Relaxed structures: K4Hf5O12

One point defect at a time was put into K4Hf5O12: O vacancy (3-fold site); K vacancy (site 2 of 2). The perfect cell has 42 atoms. Its lattice was held, and the atoms relaxed.

K4Hf5O12 (P-3m1), relaxed in r2SCAN:
{"group": "P-3m1", "cell": {"a": 5.786, "c": 10.372}, "sites": [["Hf", "1a", 0, 0, 0], ["Hf", "2d", "1/3", "2/3", 0.2165], ["Hf", "2d", "1/3", "2/3", 0.5238], ["K", "2c", 0, 0, 0.322], ["K", "2d", "1/3", "2/3", 0.8874], ["O", "6i", 0.0192, 0.5096, 0.3773], ["O", "6i", 0.1651, 0.3302, 0.1213]]}

K4Hf5O12 (P-3m1), relaxed in PBEsol:
{"group": "P-3m1", "cell": {"a": 5.769, "c": 10.356}, "sites": [["Hf", "1a", 0, 0, 0], ["Hf", "2d", "1/3", "2/3", 0.2174], ["Hf", "2d", "1/3", "2/3", 0.5236], ["K", "2c", 0, 0, 0.321], ["K", "2d", "1/3", "2/3", 0.8891], ["O", "6i", 0.0196, 0.5098, 0.3774], ["O", "6i", 0.165, 0.3299, 0.1215]]}

K4Hf5O12 (P-3m1), relaxed in r2SCAN+D3(BJ):
{"group": "P-3m1", "cell": {"a": 5.771, "c": 10.343}, "sites": [["Hf", "1a", 0, 0, 0], ["Hf", "2d", "1/3", "2/3", 0.4762], ["Hf", "2d", "1/3", "2/3", 0.7833], ["K", "2c", 0, 0, 0.3224], ["K", "2d", "1/3", "2/3", 0.1128], ["O", "6i", 0.019, 0.5095, 0.6229], ["O", "6i", 0.165, 0.3299, 0.8786]]}

A neutral O vacancy (3-fold site) in K4Hf5O12 (P-3m1), 42-atom cell, relaxed in r2SCAN:
41
Lattice="5.7862 0 0 -2.8931 5.011 0 0 0 20.7446" pbc="T T T"
Hf -2.887 5.008 0.004
O 4.355 0.826 1.245
K 0.004 3.338 1.166
O 1.435 0.828 1.258
O 2.893 3.354 1.258
Hf 2.903 1.664 2.245
K -2.881 5.004 3.351
O 2.918 0.083 3.892
O 4.28 2.443 3.892
O 1.562 2.439 3.951
Hf 0.022 3.328 4.923
Hf 2.962 1.63 5.413
O -1.325 2.539 6.46
O 0.032 4.889 6.46
K 5.774 0.007 7.031
Hf -0.034 3.361 8.135
O -0.005 1.664 9.11
O -1.476 4.193 9.124
O 1.449 4.183 9.11
K 2.875 1.681 9.234
Hf 5.759 0.016 10.376
O 1.413 0.838 11.632
O 4.332 0.84 11.627
K -0.021 3.353 11.552
O 2.874 3.369 11.632
Hf 2.871 1.683 12.622
K 5.77 0.009 13.716
O 2.881 0.102 14.282
O 1.519 2.463 14.283
O 4.245 2.465 14.282
Hf -0.009 3.346 15.312
Hf 2.888 1.673 15.805
O -1.366 2.554 16.827
O 1.358 2.556 16.825
O -0.002 4.917 16.827
K -2.892 5.01 17.407
Hf 0.005 3.338 18.501
O 0.006 1.651 19.483
O -1.455 4.181 19.486
O 1.466 4.181 19.483
K 2.898 1.667 19.582

A neutral O vacancy (3-fold site) in K4Hf5O12 (P-3m1), 42-atom cell, relaxed in PBEsol:
41
Lattice="5.7693 0 0 -2.8846 4.9963 0 0 0 20.7118" pbc="T T T"
Hf -2.882 4.995 0.004
K 0 3.331 1.145
O 4.339 0.826 1.244
O 1.426 0.828 1.259
O 2.881 3.347 1.259
Hf 2.891 1.662 2.252
K -2.875 4.991 3.337
O 2.909 0.082 3.885
O 4.268 2.436 3.885
O 1.561 2.43 3.953
Hf 0.022 3.318 4.914
Hf 2.965 1.619 5.403
O -1.314 2.528 6.45
O 0.038 4.87 6.45
K 5.759 0.006 7.026
Hf -0.032 3.349 8.116
O -0.001 1.656 9.093
O -1.47 4.18 9.109
O 1.45 4.169 9.093
K 2.863 1.678 9.231
Hf 5.743 0.015 10.36
K -0.021 3.343 11.52
O 1.408 0.835 11.616
O 4.321 0.836 11.609
O 2.866 3.36 11.616
Hf 2.863 1.678 12.612
K 5.752 0.01 13.684
O 2.873 0.103 14.259
O 1.516 2.455 14.26
O 4.231 2.457 14.259
Hf -0.01 3.337 15.289
Hf 2.878 1.669 15.779
O -1.363 2.549 16.8
O 1.351 2.551 16.798
O -0.004 4.902 16.8
K 0 0 17.391
Hf 0.002 3.33 18.462
O 0.003 1.646 19.45
O 1.461 4.17 19.45
O -1.454 4.171 19.454
K 2.887 1.664 19.569

A neutral O vacancy (3-fold site) in K4Hf5O12 (P-3m1), 42-atom cell, relaxed in r2SCAN+D3(BJ):
41
Lattice="5.7712 0 0 -2.8856 4.998 0 0 0 20.6869" pbc="T T T"
Hf -2.883 4.996 0.004
O 4.341 0.826 1.243
K 0 3.332 1.165
O 1.426 0.828 1.257
O 2.882 3.349 1.257
Hf 2.892 1.662 2.242
K -2.878 4.994 3.346
O 2.904 0.085 3.882
O 1.551 2.436 3.938
O 4.264 2.44 3.882
Hf 0.017 3.322 4.91
Hf 2.946 1.631 5.402
O -1.328 2.534 6.447
O 0.027 4.881 6.447
K 5.762 0.005 7.006
Hf -0.028 3.348 8.108
O 0.003 1.654 9.079
O -1.465 4.178 9.099
O 1.455 4.168 9.079
K 2.874 1.673 9.205
Hf 5.75 0.012 10.346
K -0.016 3.341 11.52
O 1.412 0.833 11.601
O 4.325 0.835 11.593
O 2.87 3.359 11.601
Hf 2.868 1.676 12.588
K 5.758 0.008 13.681
O 2.876 0.099 14.24
O 1.517 2.456 14.24
O 4.238 2.457 14.24
Hf -0.008 3.336 15.269
Hf 2.881 1.669 15.762
O -1.364 2.548 16.783
O 1.356 2.549 16.781
O -0.003 4.905 16.783
K 0 0 17.355
Hf 0.003 3.331 18.448
O 0.004 1.646 19.427
O -1.455 4.172 19.432
O 1.462 4.172 19.427
K 2.888 1.664 19.526

A neutral K vacancy (site 2 of 2) in K4Hf5O12 (P-3m1), 42-atom cell, spin-polarized, relaxed in r2SCAN:
41
Lattice="5.7862 0 0 -2.8931 5.011 0 0 0 20.7446" pbc="T T T"
O 1.44 0.832 1.242
O 4.346 0.832 1.242
O 2.893 3.348 1.242
Hf 2.893 1.67 2.267
K 0 0 3.321
O 2.893 0.113 3.931
O 1.545 2.449 3.931
O 4.241 2.449 3.931
Hf 0 3.341 4.906
Hf 2.893 1.67 5.451
O -1.358 2.556 6.468
O 1.358 2.556 6.468
O 0 4.909 6.468
K 0 0 7.021
Hf 0 3.341 8.108
O 0 1.656 9.118
O -1.459 4.183 9.118
O 1.459 4.183 9.118
K 2.893 1.67 9.204
Hf 0 0 10.37
K 0 3.341 11.54
O 1.434 0.828 11.633
O 4.352 0.828 11.633
O 2.893 3.355 11.633
Hf 2.893 1.67 12.632
K 0 0 13.721
O 2.893 0.096 14.289
O 1.53 2.457 14.289
O 4.256 2.457 14.289
Hf 0 3.341 15.325
Hf 2.893 1.67 15.819
O -1.362 2.555 16.835
O 1.362 2.555 16.835
O 0 4.913 16.835
K 0 0 17.375
Hf 0 3.341 18.533
O 0 1.627 19.456
O -1.484 4.198 19.456
O 1.485 4.198 19.456
K 2.893 1.67 19.621
Hf 0 0 20.731

A neutral K vacancy (site 2 of 2) in K4Hf5O12 (P-3m1), 42-atom cell, spin-polarized, relaxed in PBEsol:
41
Lattice="5.7693 0 0 -2.8846 4.9963 0 0 0 20.7118" pbc="T T T"
Hf 0 0 0.012
O 1.435 0.828 1.241
O 4.335 0.828 1.241
O 2.885 3.34 1.241
Hf 2.885 1.665 2.265
K 0 0 3.306
O 2.885 0.114 3.927
O 1.541 2.441 3.927
O 4.228 2.441 3.927
Hf 0 3.331 4.901
Hf 2.885 1.665 5.439
O -1.353 2.55 6.46
O 1.353 2.55 6.46
O 0 4.893 6.46
K 0 0 7.019
Hf 0 3.331 8.082
O 0 1.65 9.101
O -1.455 4.171 9.101
O 1.456 4.171 9.101
K 2.885 1.665 9.203
Hf 0 0 10.353
K 0 3.331 11.501
O 1.429 0.825 11.615
O 4.341 0.825 11.615
O 2.885 3.347 11.615
Hf 2.885 1.665 12.622
K 0 0 13.688
O 2.885 0.098 14.264
O 1.527 2.449 14.264
O 4.242 2.449 14.264
Hf 0 3.331 15.299
Hf 2.885 1.665 15.79
O -1.356 2.548 16.805
O 1.356 2.548 16.805
O 0 4.896 16.805
K 0 0 17.363
Hf 0 3.331 18.49
O 0 1.619 19.419
O -1.483 4.187 19.419
O 1.483 4.187 19.419
K 2.885 1.665 19.617

A neutral K vacancy (site 2 of 2) in K4Hf5O12 (P-3m1), 42-atom cell, spin-polarized, relaxed in r2SCAN+D3(BJ):
41
Lattice="5.7712 0 0 -2.8856 4.998 0 0 0 20.6869" pbc="T T T"
O 1.435 0.829 1.24
O 4.336 0.829 1.24
O 2.885 3.34 1.24
Hf 2.886 1.666 2.263
K 0 0 3.314
O 2.886 0.112 3.918
O 1.54 2.443 3.918
O 4.231 2.443 3.918
Hf 0 3.332 4.893
Hf 2.886 1.666 5.437
O -1.355 2.549 6.453
O 1.355 2.549 6.453
O 0 4.897 6.453
K 0 0 7
Hf 0 3.332 8.085
O 0 1.65 9.092
O -1.456 4.173 9.092
O 1.456 4.173 9.092
K 2.886 1.666 9.179
Hf 0 0 10.342
K 0 3.332 11.51
O 1.429 0.825 11.602
O 4.342 0.825 11.602
O 2.886 3.348 11.602
Hf 2.886 1.666 12.6
K 0 0 13.686
O 2.886 0.095 14.246
O 1.525 2.451 14.246
O 4.246 2.451 14.246
Hf 0 3.332 15.282
Hf 2.886 1.666 15.774
O -1.359 2.548 16.79
O 1.359 2.548 16.79
O 0 4.901 16.79
K 0 0 17.322
Hf 0 3.332 18.479
O 0 1.621 19.399
O -1.482 4.188 19.399
O 1.482 4.188 19.399
K 2.886 1.666 19.564
Hf 0 0 20.671
